Relaxed structures: Cu4ZnHgSn2Se4Te4

In Cu4ZnHgSn2Se4Te4, every Zn atom was replaced by Mg or Cd. Each began in the structure of Cu4ZnHgSn2Se4Te4, and the atoms and the lattice relaxed within its symmetry.

Cu4MgHgSn2Se4Te4 (Amm2), relaxed in PBEsol (GPAW):
{"group": "Amm2", "cell": {"a": 8.494, "b": 8.49, "c": 11.799}, "sites": [["Cu", "8f", 0.2498, 0.2473, 0.0011], ["Hg", "2a", 0, 0, 0.2343], ["Mg", "2b", 0.5, 0, 0.7209], ["Se", "4d", 0, 0.245, 0.5985], ["Se", "4e", 0.5, 0.2425, 0.1007], ["Sn", "2a", 0, 0, 0.7339], ["Sn", "2b", 0.5, 0, 0.2372], ["Te", "4c", 0.2504, 0, 0.3878], ["Te", "4c", 0.2562, 0, 0.8794]]}

Cu4CdHgSn2Se4Te4 (Amm2), relaxed in PBEsol (GPAW):
{"group": "Amm2", "cell": {"a": 8.511, "b": 8.503, "c": 11.818}, "sites": [["Cd", "2b", 0.5, 0, 0.7287], ["Cu", "8f", 0.2498, 0.249, 0.0007], ["Hg", "2a", 0, 0, 0.2335], ["Se", "4d", 0, 0.2444, 0.5982], ["Se", "4e", 0.5, 0.2438, 0.099], ["Sn", "2a", 0, 0, 0.7331], ["Sn", "2b", 0.5, 0, 0.2345], ["Te", "4c", 0.2512, 0, 0.3858], ["Te", "4c", 0.2513, 0, 0.8825]]}

Cu4CdHgSn2Se4Te4 (Amm2), held on the lattice of Cu4ZnHgSn2Se4Te4, relaxed in r2SCAN (VASP):
{"group": "Amm2", "cell": {"a": 8.508, "b": 8.443, "c": 11.875}, "sites": [["Cd", "2b", 0.5, 0, 0.7279], ["Cu", "8f", 0.2494, 0.2486, 0.0016], ["Hg", "2a", 0, 0, 0.2345], ["Se", "4d", 0, 0.2433, 0.5989], ["Se", "4e", 0.5, 0.2413, 0.0993], ["Sn", "2a", 0, 0, 0.7329], ["Sn", "2b", 0.5, 0, 0.2348], ["Te", "4c", 0.2499, 0, 0.8806], ["Te", "4c", 0.2525, 0, 0.3847]]}

Cu4CdHgSn2Se4Te4 (Amm2), held on the lattice of Cu4ZnHgSn2Se4Te4, relaxed in PBEsol (GPAW):
{"group": "Amm2", "cell": {"a": 8.434, "b": 8.396, "c": 11.771}, "sites": [["Cd", "2b", 0.5, 0, 0.7281], ["Cu", "8f", 0.2498, 0.2487, 0.0013], ["Hg", "2a", 0, 0, 0.2334], ["Se", "4d", 0, 0.2448, 0.5978], ["Se", "4e", 0.5, 0.2438, 0.0987], ["Sn", "2a", 0, 0, 0.7333], ["Sn", "2b", 0.5, 0, 0.235], ["Te", "4c", 0.2507, 0, 0.3858], ["Te", "4c", 0.252, 0, 0.882]]}
